Pd2Ni2Zn3 (R-3m)

The starting structure is a calculated one from the Alexandria database (agm005558546).

We optimised the atoms and lattice with plane-wave PBEsol in our DFT code, keeping the symmetry. We then ran the hybrid HSE06 (our DFT code) on the result. For comparison we relaxed it with the machine-learned potential MACE-MPA-0.

Computing times, on virtual CPUs of a shared AMD EPYC server
Method | k-points | One run
PBEsol (our DFT code) | 11×11×6 | 57 s on 1 CPU
r2SCAN (VASP) | 11×11×6 | not given
mBEEF (VASP) | 11×11×6 | not given
HSE06 (our DFT code) | 10×10×6 | 52 s on 8 CPUs
MACE-MPA-0 | n/a | under 1 s on 1 CPU
PBEsol+DMFT (w2dynamics) | 10×10×10 | not given
One run is the wall time to compute the 7-atom cell from scratch, at fixed geometry with those k-points, plus any analysis of its bands, orbitals and charges, which differs between methods. DMFT's k-points and times are for primitive cells, which can have fewer atoms, and one run covers its bands and all the iterations of its loop.

The properties listed below are for a state with no moment on Ni. HSE06 tends to make a metal's bands too wide and its moments too large, so a GGA is often nearer to measurement. The density of states is a broadened average over interpolated bands, and can be 20% or more from the value at the Fermi level itself.

data_Pd2Ni2Zn3
_symmetry_space_group_name_H-M 'R-3m'
_symmetry_Int_Tables_number 166
_cell_length_a 4.127
_cell_length_b 4.127
_cell_length_c 18.013
_cell_angle_alpha 90
_cell_angle_beta 90
_cell_angle_gamma 120
loop_
_atom_site_label
_atom_site_fract_x
_atom_site_fract_y
_atom_site_fract_z
Ni1 0 0 0.1388
Zn1 0 0 0
Zn2 0 0 0.4328
Pd1 0 0 0.2837

Property | Method and value
Formation energy (eV/atom) | PBEsol gives −0.319, MACE-MPA-0 gives −0.308
Volume per atom (Å³) | PBEsol gives 12.65, MACE-MPA-0 gives 13.36
Bulk modulus (GPa) | PBEsol gives 173
Density of states at E_F (states/eV per atom) | PBEsol gives 0.51, HSE06 gives 0.33
Shear modulus (GPa) | PBEsol gives 41
Debye temperature from elasticity (K) | PBEsol gives 293
Highest phonon at Γ (cm⁻¹) | PBEsol gives 233, MACE-MPA-0 gives 202

It has no band gap in PBEsol. It has none in HSE06 either. Dynamical mean-field theory (PBEsol+DMFT in w2dynamics; U = 8.5 eV and J = 0.93 eV on Ni d) describes the paramagnet at 600 K. Such results depend on U and J. The paramagnet is a Fermi liquid. It has a mass enhancement of 1.5 and no large unscreened d moment.

At 0 K, PBEsol finds no imaginary vibration at the zone centre, though MACE-MPA-0 finds almost no stiffness against one strain.